Relaxed structures: CaO

In CaO, every Ca atom was replaced by Mg, Cd or Ba. Each began in the structure of CaO, and the atoms and the lattice relaxed within its symmetry.

CaO (Fm-3m), relaxed in rSCAN (VASP):
{"group": "Fm-3m", "cell": {"a": 4.795}, "sites": [["Ca", "4b", 0, 0, 0.5], ["O", "4a", 0, 0, 0]]}

BaO (Fm-3m), relaxed in rSCAN (VASP):
{"group": "Fm-3m", "cell": {"a": 5.535}, "sites": [["Ba", "4b", 0, 0, 0.5], ["O", "4a", 0, 0, 0]]}

CdO (Fm-3m), held on the lattice of CaO, relaxed in PBE (VASP):
{"group": "Fm-3m", "cell": {"a": 4.839}, "sites": [["Cd", "4b", 0, 0, 0.5], ["O", "4a", 0, 0, 0]]}
